Relaxed structures: MgZn3STe3

In MgZn3STe3, a fraction x of the Zn atoms was replaced by Cd. Every composition used one cell of 8 atoms with 3 of these sites, and the atoms and the lattice relaxed.

MgZn3STe3 (Pm), relaxed in HSE06:
{"group": "Pm", "cell": {"a": 7.371, "b": 4.26, "c": 7.437, "beta": 109.14}, "sites": [["Mg", "1b", 0.7352, 0.5, 0.7132], ["S", "1b", 0.6213, 0.5, 0.3618], ["Te", "1a", 0.1263, 0, 0.3798], ["Te", "1a", 0.6244, 0, 0.8844], ["Te", "1b", 0.1295, 0.5, 0.8838], ["Zn", "1a", 0.2514, 0, 0.7545], ["Zn", "1a", 0.7369, 0, 0.2614], ["Zn", "1b", 0.2749, 0.5, 0.2612]]}

MgZn2CdSTe3 (Pm), relaxed in PBEsol:
{"group": "Pm", "cell": {"a": 7.432, "b": 4.306, "c": 7.451, "beta": 108.95}, "sites": [["Cd", "1a", 0.7377, 0, 0.2627], ["Mg", "1b", 0.7393, 0.5, 0.7147], ["S", "1b", 0.6079, 0.5, 0.3678], ["Te", "1a", 0.139, 0, 0.3835], ["Te", "1a", 0.6187, 0, 0.8695], ["Te", "1b", 0.1336, 0.5, 0.8846], ["Zn", "1a", 0.2513, 0, 0.7556], ["Zn", "1b", 0.2725, 0.5, 0.2616]]}

MgZn2CdSTe3 (Pm), relaxed in r2SCAN:
{"group": "Pm", "cell": {"a": 7.494, "b": 4.343, "c": 7.502, "beta": 109.14}, "sites": [["Cd", "1a", 0.7367, 0, 0.2631], ["Mg", "1b", 0.7393, 0.5, 0.7171], ["S", "1b", 0.6086, 0.5, 0.3715], ["Te", "1a", 0.1389, 0, 0.3818], ["Te", "1a", 0.6188, 0, 0.8688], ["Te", "1b", 0.1334, 0.5, 0.8827], ["Zn", "1a", 0.2515, 0, 0.7542], ["Zn", "1b", 0.2729, 0.5, 0.2609]]}

MgZnCd2STe3 (Pm), relaxed in PBEsol:
{"group": "Pm", "cell": {"a": 7.513, "b": 4.387, "c": 7.609, "beta": 109.0}, "sites": [["Cd", "1a", 0.2499, 0, 0.7549], ["Cd", "1a", 0.7371, 0, 0.2619], ["Mg", "1b", 0.7341, 0.5, 0.7112], ["S", "1b", 0.6097, 0.5, 0.3673], ["Te", "1a", 0.137, 0, 0.3697], ["Te", "1a", 0.6358, 0, 0.8748], ["Te", "1b", 0.1212, 0.5, 0.8969], ["Zn", "1b", 0.2752, 0.5, 0.2632]]}

MgZnCd2STe3 (Pm), relaxed in r2SCAN:
{"group": "Pm", "cell": {"a": 7.593, "b": 4.426, "c": 7.667, "beta": 109.32}, "sites": [["Cd", "1a", 0.2497, 0, 0.7531], ["Cd", "1a", 0.7357, 0, 0.2623], ["Mg", "1b", 0.7352, 0.5, 0.7146], ["S", "1b", 0.6101, 0.5, 0.3715], ["Te", "1a", 0.1365, 0, 0.3673], ["Te", "1a", 0.6356, 0, 0.8739], ["Te", "1b", 0.1219, 0.5, 0.8949], ["Zn", "1b", 0.2754, 0.5, 0.2625]]}

MgCd3STe3 (Pm), relaxed in PBEsol:
{"group": "Pm", "cell": {"a": 7.691, "b": 4.461, "c": 7.712, "beta": 109.05}, "sites": [["Cd", "1a", 0.2541, 0, 0.7575], ["Cd", "1a", 0.7372, 0, 0.2625], ["Cd", "1b", 0.2745, 0.5, 0.2603], ["Mg", "1b", 0.7331, 0.5, 0.7141], ["S", "1b", 0.6273, 0.5, 0.3739], ["Te", "1a", 0.125, 0, 0.3776], ["Te", "1a", 0.6337, 0, 0.8757], ["Te", "1b", 0.115, 0.5, 0.8785]]}
